Relaxed structures: Ag2ZnSiS4

In Ag2ZnSiS4, one S atom in 16 (site 2 of 4) was replaced by O or Sb. All runs used one cell of 32 atoms, in which the atoms and the lattice relaxed.

O substituting for S (site 2 of 4) in Ag2ZnSiS4 (Pc), 1 in 16, relaxed in HSE06:
32
Lattice="-6.3437 -6.522 -0.0405 6.376 -6.5536 0.0745 -6.2289 -0.005 7.978" pbc="T T T"
Si -3.141 -7.767 0.009
Ag 0.119 -5.59 0.024
S -1.015 -7.922 0.143
Si 3.209 -7.718 0.056
S -1.038 -1.336 0.069
Ag 0.145 -12.239 0.588
S -3.994 -8.604 1.766
S 2.38 -8.518 1.851
Ag -3.148 -11.039 2.047
Ag -3.113 -4.378 1.981
Zn -0.003 -2.101 2.041
Zn 0.038 -8.508 2.145
S -0.597 -4.358 2.235
S -0.626 -10.791 2.461
S -6.963 -7.369 3.899
Ag -3.164 -7.596 4.005
S -0.63 -7.324 4.03
Ag -3.184 -0.828 3.973
Si -6.28 -5.339 4.078
S -4.159 -5.234 4.131
Si -0.127 -5.232 4.145
S -4.319 -11.64 4.227
O -0.914 -4.538 5.353
Ag -6.222 -8.714 5.939
S -7.089 -4.52 5.858
Zn -2.77 -4.485 5.945
Ag -6.081 -2.128 5.9
Zn -3.063 -11.031 6.097
S -3.572 -2.251 6.222
S -3.708 -8.777 6.307
S -10.03 -5.738 7.894
S -3.55 -5.667 7.852

O substituting for S (site 2 of 4) in Ag2ZnSiS4 (Pc), 1 in 16, relaxed in PBEsol:
32
Lattice="-6.2781 -6.4254 -0.0426 6.3171 -6.4634 0.0558 -6.1766 0.0108 7.8028" pbc="T T T"
Si -3.112 -7.641 0
Si 3.168 -7.598 0.035
Ag 0.121 -5.536 0.024
S -1.009 -1.295 0.024
S -0.977 -7.803 0.099
Ag 0.16 -12.085 0.573
S -3.953 -8.504 1.761
S 2.356 -8.425 1.836
Ag -3.061 -4.296 1.948
Ag -3.088 -10.875 1.999
Zn 0.001 -2.05 1.977
Zn 0.045 -8.379 2.084
S -0.603 -4.287 2.127
S -0.639 -10.627 2.35
S -6.921 -7.301 3.831
Ag -3.13 -7.475 3.898
Ag -3.133 -0.787 3.852
S -0.654 -7.241 3.95
Si -6.223 -5.267 3.99
S -4.094 -5.168 4.026
Si -0.126 -5.151 4.047
S -4.248 -11.486 4.105
O -0.895 -4.432 5.274
Ag -6.158 -8.642 5.8
S -7.02 -4.423 5.774
Zn -2.763 -4.39 5.815
Ag -6.007 -2.113 5.764
Zn -3.021 -10.849 5.944
S -3.56 -2.186 6.02
S -3.704 -8.637 6.099
S -9.96 -5.593 7.745
S -3.564 -5.529 7.691

O substituting for S (site 2 of 4) in Ag2ZnSiS4 (Pc), 1 in 16, relaxed in r2SCAN:
32
Lattice="-6.3335 -6.4784 -0.0544 6.3529 -6.497 0.061 -6.2118 0.0055 7.9209" pbc="T T T"
Si -3.135 -7.707 -0.009
Si 3.188 -7.652 0.038
Ag 0.117 -5.523 0.036
S -1.033 -1.323 0.05
S -1.007 -7.85 0.118
Ag 0.105 -12.11 0.508
S -3.999 -8.559 1.736
S 2.355 -8.449 1.835
Ag -3.128 -10.991 2.033
Ag -3.108 -4.355 1.95
Zn 0 -2.058 2.014
Zn 0.028 -8.427 2.112
S -0.609 -4.3 2.213
S -0.632 -10.691 2.409
S -6.941 -7.332 3.865
Ag -3.15 -0.789 3.906
Ag -3.174 -7.57 3.953
S -0.649 -7.269 3.992
Si -6.262 -5.3 4.042
S -4.14 -5.197 4.098
Si -0.133 -5.184 4.116
S -4.319 -11.536 4.193
O -0.915 -4.494 5.34
S -7.077 -4.472 5.818
Ag -6.028 -2.108 5.849
Ag -6.244 -8.756 5.884
Zn -2.782 -4.437 5.896
Zn -3.051 -10.923 6.036
S -3.544 -2.211 6.145
S -3.73 -8.699 6.238
S -10.025 -5.671 7.822
S -3.552 -5.588 7.789

Sb substituting for S (site 2 of 4) in Ag2ZnSiS4 (Pc), 1 in 16, spin-polarized, relaxed in HSE06:
32
Lattice="-6.483 -6.5471 0.0319 6.568 -6.6297 -0.0574 -6.5172 0.0567 8.0944" pbc="T T T"
Si -3.255 -7.778 0.035
Si 3.294 -7.821 0.004
S -1.119 -7.982 0.121
Ag 0.272 -12.189 0.231
S -1.131 -1.26 0.163
S 2.452 -8.731 1.744
S -4.086 -8.596 1.824
Ag -3.14 -11.002 1.951
Zn 0.094 -8.701 2.017
Zn 0.03 -2.079 2.043
Ag -3.094 -4.468 2.151
S -0.552 -4.37 2.171
S -0.621 -10.945 2.29
S -0.577 -7.428 3.858
Si 0.123 -5.395 3.938
Ag -3.135 -7.457 3.978
S -7.177 -7.4 3.97
S -4.215 -11.885 4.086
Si -6.553 -5.345 4.1
Ag -3.262 -1.07 4.07
S -4.426 -5.234 4.208
S -7.399 -4.495 5.865
Zn -3.214 -11.088 6.046
Ag -6.252 -8.389 6.106
Sb -0.81 -4.442 6.066
Ag -6.569 -2.029 6.091
Zn -3.388 -4.447 6.152
S -3.763 -8.763 6.277
S -4.027 -2.154 6.353
S -3.988 -5.77 8.026
Ag -6.539 -5.609 8.042
S -10.303 -5.656 8.068

Sb substituting for S (site 2 of 4) in Ag2ZnSiS4 (Pc), 1 in 16, spin-polarized, relaxed in PBEsol:
32
Lattice="-6.4008 -6.4491 0.0454 6.5003 -6.5458 -0.0347 -6.4381 0.0416 7.9087" pbc="T T T"
Si 3.262 -7.7 0.023
S -1.085 -7.874 0.143
Si -3.227 -7.651 0.052
S -1.087 -1.247 0.144
Ag 0.285 -12.083 0.249
S 2.433 -8.646 1.761
S -4.039 -8.503 1.843
Ag -3.072 -10.822 1.963
Zn 0.111 -8.595 2.014
Zn 0.026 -2.085 2.003
Ag -3.023 -4.395 2.148
S -0.553 -4.347 2.062
S -0.616 -10.806 2.223
S -0.605 -7.363 3.823
S -7.126 -7.337 3.908
Ag -3.092 -7.344 3.884
Si 0.119 -5.324 3.875
S -4.124 -11.761 4.009
Si -6.476 -5.28 4.02
Ag -3.222 -1.075 3.969
S -4.339 -5.18 4.118
S -7.314 -4.419 5.795
Zn -3.171 -10.936 5.939
Ag -6.481 -2.031 5.943
Ag -6.148 -8.226 5.996
Zn -3.308 -4.373 6.024
Sb -0.763 -4.319 5.995
S -3.717 -8.637 6.091
S -4.007 -2.129 6.157
Ag -6.417 -5.612 7.825
S -3.94 -5.656 7.882
S -10.198 -5.539 7.932

Sb substituting for S (site 2 of 4) in Ag2ZnSiS4 (Pc), 1 in 16, spin-polarized, relaxed in r2SCAN:
32
Lattice="-6.4651 -6.4859 0.0404 6.5635 -6.5811 -0.0501 -6.5072 0.0532 8.0534" pbc="T T T"
Si 3.29 -7.759 0.01
Si -3.249 -7.698 0.049
S -1.114 -7.908 0.148
Ag 0.292 -12.11 0.222
S -1.13 -1.263 0.175
S 2.438 -8.684 1.74
S -4.089 -8.518 1.837
Ag -3.115 -10.897 1.966
Zn 0.102 -8.64 2.017
Zn 0.027 -2.07 2.041
S -0.54 -4.345 2.143
Ag -3.059 -4.448 2.185
S -0.614 -10.864 2.274
S -0.575 -7.389 3.849
Si 0.134 -5.355 3.925
S -7.174 -7.355 3.962
Ag -3.114 -7.383 3.952
Ag -3.263 -1.106 4.041
S -4.184 -11.803 4.081
Si -6.546 -5.298 4.087
S -4.419 -5.183 4.205
S -7.4 -4.444 5.847
Zn -3.201 -10.993 6.023
Sb -0.796 -4.385 6.049
Ag -6.23 -8.291 6.104
Zn -3.355 -4.409 6.127
Ag -6.549 -1.994 6.071
S -3.749 -8.687 6.228
S -4.03 -2.142 6.317
S -3.975 -5.706 7.993
S -10.278 -5.576 8.04
Ag -6.504 -5.57 7.971
